Relaxed structures: Sr3Al2Ge4

In Sr3Al2Ge4, a fraction x of the Sr atoms was replaced by La. Every composition used one cell of 9 atoms with 3 of these sites, and the atoms and the lattice relaxed.

Sr3Al2Ge4 (C2/m), relaxed in r2SCAN (VASP):
{"group": "C2/m", "cell": {"a": 12.695, "b": 4.184, "c": 8.872, "beta": 110.35}, "sites": [["Al", "4i", 0.2054, 0.5, 0.351], ["Ge", "4i", 0.1079, 0, 0.3913], ["Ge", "4i", 0.2121, 0.5, 0.0559], ["Sr", "2a", 0, 0, 0], ["Sr", "4i", 0.1051, 0.5, 0.6864]]}

Sr3Al2Ge4 (C2/m), relaxed in PBEsol (VASP):
{"group": "C2/m", "cell": {"a": 12.415, "b": 4.188, "c": 8.796, "beta": 109.88}, "sites": [["Al", "4i", 0.2045, 0.5, 0.3511], ["Ge", "4i", 0.1047, 0, 0.3923], ["Ge", "4i", 0.2127, 0.5, 0.0565], ["Sr", "2a", 0, 0, 0], ["Sr", "4i", 0.1062, 0.5, 0.6871]]}

Sr2LaAl2Ge4 (C2/m), relaxed in PBEsol (VASP):
{"group": "C2/m", "cell": {"a": 12.018, "b": 4.22, "c": 8.849, "beta": 111.82}, "sites": [["Al", "4i", 0.1946, 0.5, 0.3424], ["Ge", "4i", 0.101, 0, 0.3937], ["Ge", "4i", 0.2155, 0.5, 0.0587], ["La", "2a", 0, 0, 0], ["Sr", "4i", 0.1101, 0.5, 0.6876]]}

SrLa2Al2Ge4 (Cm), relaxed in PBEsol (VASP):
{"group": "Cm", "cell": {"a": 11.704, "b": 4.253, "c": 8.825, "beta": 111.08}, "sites": [["Al", "2a", 0.19, 0.5, 0.3391], ["Al", "2a", 0.3171, 0, 0.6686], ["Ge", "2a", 0.1024, 0, 0.4033], ["Ge", "2a", 0.2141, 0.5, 0.057], ["Ge", "2a", 0.2787, 0, 0.939], ["Ge", "2a", 0.4021, 0.5, 0.5996], ["La", "2a", 0.1151, 0.5, 0.6893], ["La", "2a", 0.4945, 0.5, 0.9959], ["Sr", "2a", 0.3861, 0, 0.3083]]}

La3Al2Ge4 (C2/m), relaxed in PBEsol (VASP):
{"group": "C2/m", "cell": {"a": 11.515, "b": 4.264, "c": 8.886, "beta": 111.75}, "sites": [["Al", "4i", 0.181, 0.5, 0.3301], ["Ge", "4i", 0.0989, 0, 0.4028], ["Ge", "4i", 0.2176, 0.5, 0.0587], ["La", "2a", 0, 0, 0], ["La", "4i", 0.1182, 0.5, 0.6905]]}
